Relaxed structures: BaRuIrAs2

The outermost plane of Ru on both faces of a (100) film of BaRuIrAs2 was replaced by Co, Cu or Rh. The film has 20 atoms in its cell. They relaxed, at the in-plane lattice that an earlier step gave it.

A (100) film of BaRuIrAs2, about 8 Å thick, relaxed in PBEsol:
20
Lattice="4.0913 0 0 0 12.4706 0 0 0 19.137" pbc="T T F"
As 2.046 2.339 6.103
Ru 0 3.511 6.438
Ba 2.046 6.477 6.388
As 2.046 10.009 6.516
Ir 0 8.914 6.985
Ba 0 12.41 7.824
Ir 2.046 3.311 8.32
As 0 4.616 8.571
Ru 2.046 9.158 8.858
As 0 7.844 9.117
As 2.046 1.609 10.02
Ru 0 2.923 10.279
As 2.046 10.851 10.566
Ir 0 9.546 10.817
Ba 2.046 6.175 11.313
Ir 2.046 2.679 12.152
As 0 3.773 12.621
Ba 0 0.241 12.749
Ru 2.046 9.746 12.699
As 0 8.574 13.034

A (100) film of BaRuIrAs2, about 8 Å thick, with Co for the outermost Ru, spin-polarized, relaxed in PBEsol:
20
Lattice="4.0913 0 0 0 12.4706 0 0 0 19.9306" pbc="T T F"
As 2.046 2.493 6.336
Ba 2.046 6.505 6.891
Co 0 3.261 6.953
As 2.046 9.981 7.026
Ir 0 8.9 7.521
Ba 0 0.042 8.052
Ir 2.046 3.329 8.601
As 0 4.609 8.838
Ru 2.046 9.164 9.383
As 0 7.834 9.656
As 2.046 1.599 10.274
Ru 0 2.929 10.547
As 2.046 10.844 11.093
Ir 0 9.564 11.33
Ba 2.046 6.277 11.878
Ir 2.046 2.665 12.41
As 0 3.746 12.904
Ba 0 0.27 13.039
Co 2.046 9.497 12.978
As 0 8.728 13.595

A (100) film of BaRuIrAs2, about 8 Å thick, with Cu for the outermost Ru, relaxed in PBEsol:
20
Lattice="4.0913 0 0 0 12.4706 0 0 0 19.9306" pbc="T T F"
As 2.046 2.126 6.418
Cu 0 3.104 6.929
Ba 2.046 6.689 6.932
As 2.046 10.034 7.005
Ir 0 8.974 7.523
Ba 0 12.402 8.232
Ir 2.046 3.377 8.522
As 0 4.684 8.826
Ru 2.046 9.265 9.399
As 0 7.932 9.664
As 2.046 1.697 10.267
Ru 0 3.029 10.532
As 2.046 10.92 11.105
Ir 0 9.612 11.409
Ba 2.046 6.167 11.699
Ir 2.046 2.739 12.408
As 0 3.799 12.926
Ba 0 0.454 12.998
Cu 2.046 9.34 13.002
As 0 8.362 13.512

A (100) film of BaRuIrAs2, about 8 Å thick, with Rh for the outermost Ru, relaxed in PBEsol:
20
Lattice="4.0913 0 0 0 12.4706 0 0 0 19.9306" pbc="T T F"
As 2.046 2.508 6.588
Ba 2.046 6.269 6.737
As 2.046 9.941 6.766
Rh 0 3.593 7.061
Ir 0 8.829 7.247
Ba 0 0.017 8.138
Ir 2.046 3.367 8.896
Ru 2.046 9.126 9.102
As 0 4.646 9.216
As 0 7.823 9.416
As 2.046 1.587 10.515
As 2.046 10.881 10.715
Ru 0 2.891 10.829
Ir 0 9.602 11.034
Ba 2.046 6.252 11.793
Ir 2.046 2.594 12.684
Rh 2.046 9.829 12.869
Ba 0 0.033 13.193
As 0 3.705 13.165
As 0 8.743 13.342
